Relaxed structures: GaB2P2Sb

One point defect at a time was put into GaB2P2Sb: Sb-on-B antisite (next to 3 P and 1 Sb); Ga vacancy; B interstitial. The perfect cell has 24 atoms. Its lattice was held, and the atoms relaxed.

A neutral Sb-on-B antisite (next to 3 P and 1 Sb) in GaB2P2Sb (P3m1), 24-atom cell, relaxed in r2SCAN (VASP):
{"group": "P3m1", "cell": {"a": 7.2, "c": 8.908}, "sites": [["B", "1b", "1/3", "2/3", 0.666], ["B", "3d", 0.0028, 0.5014, 0.3297], ["B", "3d", 0.3392, 0.1696, 0.6856], ["Ga", "1c", "2/3", "1/3", 0.0104], ["Ga", "3d", 0.1724, 0.3449, 0.9947], ["P", "1b", "1/3", "2/3", 0.8793], ["P", "1c", "2/3", "1/3", 0.2685], ["P", "3d", 0.2024, 0.4048, 0.253], ["P", "3d", 0.3367, 0.1684, 0.9046], ["Sb", "1a", 0, 0, 0.303], ["Sb", "1a", 0, 0, 0.6132], ["Sb", "3d", 0.5008, 0.0015, 0.5856]]}

A neutral Sb-on-B antisite (next to 3 P and 1 Sb) in GaB2P2Sb (P3m1), 24-atom cell, relaxed in PBEsol (VASP):
{"group": "P3m1", "cell": {"a": 7.167, "c": 8.884}, "sites": [["B", "1b", "1/3", "2/3", 0.6641], ["B", "3d", 0.3391, 0.1696, 0.6859], ["B", "3d", 0.5006, 0.0012, 0.3299], ["Ga", "1c", "2/3", "1/3", 0.0112], ["Ga", "3d", 0.1727, 0.3455, 0.9954], ["P", "1b", "1/3", "2/3", 0.8776], ["P", "1c", "2/3", "1/3", 0.2694], ["P", "3d", 0.2036, 0.4071, 0.2536], ["P", "3d", 0.3365, 0.1683, 0.9047], ["Sb", "1a", 0, 0, 0.3009], ["Sb", "1a", 0, 0, 0.6125], ["Sb", "3d", 0.5012, 0.0024, 0.5852]]}

A neutral Ga vacancy in GaB2P2Sb (P3m1), 24-atom cell, relaxed in r2SCAN (VASP):
{"group": "P3m1", "cell": {"a": 7.2, "c": 8.908}, "sites": [["B", "1b", "1/3", "2/3", 0.3294], ["B", "1c", "2/3", "1/3", 0.6773], ["B", "3d", 0.1653, 0.3306, 0.6849], ["B", "3d", 0.3285, 0.1643, 0.3237], ["Ga", "3d", 0.008, 0.504, 0.9924], ["P", "1a", 0, 0, 0.2644], ["P", "1c", "2/3", "1/3", 0.8957], ["P", "3d", 0.0013, 0.5006, 0.2611], ["P", "3d", 0.1489, 0.2979, 0.9001], ["Sb", "1b", "1/3", "2/3", 0.5914], ["Sb", "3d", 0.3327, 0.1663, 0.5852]]}

A neutral Ga vacancy in GaB2P2Sb (P3m1), 24-atom cell, relaxed in PBEsol (VASP):
{"group": "P3m1", "cell": {"a": 7.167, "c": 8.884}, "sites": [["B", "1b", "1/3", "2/3", 0.3305], ["B", "1c", "2/3", "1/3", 0.6764], ["B", "3d", 0.1647, 0.3294, 0.686], ["B", "3d", 0.3287, 0.1643, 0.3222], ["Ga", "3d", 0.0111, 0.5055, 0.9917], ["P", "1a", 0, 0, 0.2616], ["P", "1c", "2/3", "1/3", 0.895], ["P", "3d", 0.0013, 0.5007, 0.2619], ["P", "3d", 0.1432, 0.2864, 0.9019], ["Sb", "1b", "1/3", "2/3", 0.5935], ["Sb", "3d", 0.332, 0.166, 0.584]]}

A neutral B interstitial in GaB2P2Sb (P3m1), 24-atom cell, spin-polarized, relaxed in r2SCAN (VASP):
25
Lattice="7.2001 0 0 -3.6 6.2354 0 0 0 8.9084" pbc="T T T"
Ga 7.188 0.007 0.038
Ga 1.841 3.094 0.045
P 3.387 0.089 2.257
P 5.216 3.257 2.257
P 1.75 3.146 2.359
P -3.394 6.117 2.38
B 4.809 1.381 2.512
B 1.766 1.041 2.926
B -0.038 4.179 2.923
B 3.582 4.185 2.926
B 6 0.693 3.24
Sb 1.836 1.033 5.208
Sb 0.016 4.148 5.23
Sb 3.623 4.129 5.208
Sb 5.531 0.964 5.374
B 3.66 2.044 5.973
B -1.793 5.192 5.988
B 0.082 2.089 6.125
B 1.832 5.12 6.125
P 3.613 2.071 7.927
P -1.847 5.224 7.915
P 0.025 2.1 8.064
P 1.794 5.164 8.064
Ga -1.824 3.165 8.838
Ga -0.053 6.233 8.838

A neutral B interstitial in GaB2P2Sb (P3m1), 24-atom cell, spin-polarized, relaxed in PBEsol (VASP):
25
Lattice="7.1668 0 0 -3.5834 6.2066 0 0 0 8.8835" pbc="T T T"
Ga 7.153 0.008 0.043
Ga 1.838 3.077 0.057
P 3.37 0.072 2.258
P 5.206 3.252 2.258
P 1.744 3.131 2.363
P -3.366 6.081 2.373
B 4.789 1.373 2.493
B 1.756 1.049 2.916
B -0.039 4.16 2.911
B 3.553 4.161 2.916
B 5.978 0.687 3.239
Sb 1.823 1.031 5.185
Sb 0.02 4.126 5.204
Sb 3.602 4.113 5.185
Sb 5.501 0.962 5.36
B 3.636 2.038 5.955
B -1.786 5.169 5.96
B 0.08 2.083 6.111
B 1.82 5.096 6.111
P 3.599 2.06 7.9
P -1.842 5.201 7.878
P 0.027 2.092 8.042
P 1.785 5.137 8.042
Ga -1.816 3.154 8.822
Ga -0.056 6.203 8.822
